Tetragonal Mg4Nb2PdAu5 from first principles

Mg4Nb2PdAu5 was modelled from Mg2NbPd3 (P4/mmm) by replacing 83.3% of the Pd by Au in an ordered pattern.

We optimised the atoms and lattice with plane-wave r2SCAN, keeping the symmetry. For comparison we relaxed it with PBEsol and the machine-learned potential PET-OMat-S.

Computing times, on virtual CPUs of a shared AMD EPYC server
Method | k-points | One run
r2SCAN | 8×8×8 | 2.2 min on 1 CPU
PBEsol | 8×8×8 | 83 s on 1 CPU
PET-OMat-S | n/a | under 1 s on 1 CPU
One run is the wall time to compute the 12-atom cell from scratch, at fixed geometry with those k-points, plus any analysis of its bands, orbitals and charges, which differs between methods.

The density of states is a broadened average over interpolated bands, and can be 20% or more from the value at the Fermi level itself.

Property | r2SCAN | PBEsol | PET-OMat-S
Formation energy (eV/atom) | −0.440 | −0.439 | −0.437
Volume per atom (Å³) | 17.10 | 16.82 | 17.49
Bulk modulus (GPa) | n/a | 122 | 107
Density of states within 0.4 eV of E_F (states/eV per atom) | 0.45 | 0.47 | n/a
Shear modulus (GPa) | n/a | 48 | 40
Debye temperature from elasticity (K) | n/a | 269 | 247

It has no band gap in r2SCAN.

At 0 K, r2SCAN finds no imaginary vibration at the zone centre.

The crystal is tetragonal (I4/mmm). Its primitive cell in fractional coordinates:
a, b, c = 4.263, 4.263, 11.684 Å; α, β, γ = 100.51°, 100.51°, 90°
Mg 0.1704 0.1704 0.3407
Mg 0.6704 0.6704 0.3407
Mg 0.3296 0.3296 0.6593
Mg 0.8296 0.8296 0.6593
Nb 0 0 0
Nb 0.5 0.5 0
Au 0.25 0.75 0.5
Au 0.0855 0.5855 0.171
Au 0.5878 0.0878 0.1755
Au 0.4145 0.9145 0.829
Au 0.9122 0.4122 0.8245
Pd 0.75 0.25 0.5